Computed properties of Zr2Nb2Si3 (C2/m)

Zr2Nb2Si3 was built from Zr2Nb2C3 (C2/m) by replacing C by Si.

Structure relaxed by r2SCAN in our DFT code. Relaxed separately: the hybrid HSE06 (our DFT code), PBEsol (our DFT code) and the machine-learned potential PET-OMat-S.

Computing times, on virtual CPUs of a shared AMD EPYC server
Method | k-points | One run
r2SCAN (our DFT code) | 13×13×7 | 2.8 min on 1 CPU
r2SCAN (GPAW) | 13×13×7 | not given
PBEsol (our DFT code) | 13×13×7 | 1.9 min on 1 CPU
r2SCAN+rVV10 (our DFT code) | 13×13×7 | 52 s on 2 CPUs
HSE06 (our DFT code) | 11×11×6 | 53 s on 8 CPUs
HISS (our DFT code) | 11×11×6 | 54 s on 8 CPUs
PET-OMat-S | n/a | under 1 s on 1 CPU
One run is the wall time to compute the 7-atom cell from scratch, at fixed geometry with those k-points, plus any analysis of its bands, orbitals and charges, which differs between methods.

The cell's proportions changed by 31% as it relaxed. HSE06 tends to make a metal's bands too wide and its moments too large, so a GGA is often nearer to measurement. The density of states is a broadened average over interpolated bands, and can be 20% or more from the value at the Fermi level itself.

The crystal is monoclinic (C2/m). Its primitive cell in extended XYZ format, in Å:
7
Lattice="6.6796 -1.8524 0.3048 6.6796 1.8524 0.3048 -1.3037 0 5.0397" pbc="T T T"
Si 0 0 0
Si 2.076 0 4.414
Si 9.979 0 1.236
Zr 5.266 0 1.482
Zr 6.79 0 4.168
Nb 1.73 0 1.804
Nb 10.326 0 3.846

At 0 K, PBEsol finds no imaginary vibration at the zone centre.

Property | Method and value
Formation energy (eV/atom) | r2SCAN gives −0.513, HSE06 gives −0.557, PBEsol gives −0.529, PET-OMat-S gives −0.476
Volume per atom (Å³) | r2SCAN gives 18.03, HSE06 gives 17.83, PBEsol gives 17.61, PET-OMat-S gives 18.16
Bulk modulus (GPa) | PBEsol gives 144, PET-OMat-S gives 133
Density of states at E_F (states/eV per atom) | r2SCAN gives 0.40, HSE06 gives 0.28, PBEsol gives 0.45
Shear modulus (GPa) | PBEsol gives 69, PET-OMat-S gives 60
Debye temperature from elasticity (K) | PBEsol gives 430, PET-OMat-S gives 403
Highest phonon at Γ (cm⁻¹) | PBEsol gives 454, PET-OMat-S gives 433

It has no band gap in r2SCAN, and the states at the Fermi level are mainly Zr d and Nb d. It has none in HSE06 or HISS either.